Relaxed structures: TaVO5

In TaVO5, every O atom was replaced by S or Se. Each began in the structure of TaVO5, and the atoms and the lattice relaxed within its symmetry.

TaVO5 (Pm), unstable to distortion according to a learned potential, relaxed in PBEsol (VASP):
{"group": "Pm", "cell": {"a": 3.786, "b": 3.636, "c": 6.411, "beta": 101.97}, "sites": [["O", "1a", 0.1913, 0, 0.861], ["O", "1a", 0.5987, 0, 0.5051], ["O", "1a", 0.7765, 0, 0.1138], ["O", "1b", 0.2617, 0.5, 0.2616], ["O", "1b", 0.6647, 0.5, 0.7981], ["Ta", "1a", 0.3164, 0, 0.1891], ["V", "1a", 0.6906, 0, 0.7714]]}

TaVS5 (Pm), unstable to distortion according to a learned potential, relaxed in PBEsol (VASP):
{"group": "Pm", "cell": {"a": 4.595, "b": 4.15, "c": 7.344, "beta": 91.54}, "sites": [["S", "1a", 0.2612, 0, 0.1154], ["S", "1a", 0.5434, 0, 0.5092], ["S", "1a", 0.7377, 0, 0.9101], ["S", "1b", 0.0714, 0.5, 0.6844], ["S", "1b", 0.9032, 0.5, 0.2702], ["Ta", "1a", 0.2622, 0, 0.7769], ["V", "1a", 0.7209, 0, 0.2338]]}

TaVSe5 (Pm), unstable to distortion according to a learned potential, relaxed in PBEsol (VASP):
{"group": "Pm", "cell": {"a": 6.55, "b": 3.884, "c": 7.625, "beta": 90.68}, "sites": [["Se", "1a", 0.2676, 0, 0.8795], ["Se", "1a", 0.5062, 0, 0.5058], ["Se", "1a", 0.7463, 0, 0.1076], ["Se", "1b", 0.1681, 0.5, 0.246], ["Se", "1b", 0.8078, 0.5, 0.7631], ["Ta", "1a", 0.393, 0, 0.1952], ["V", "1a", 0.611, 0, 0.8028]]}
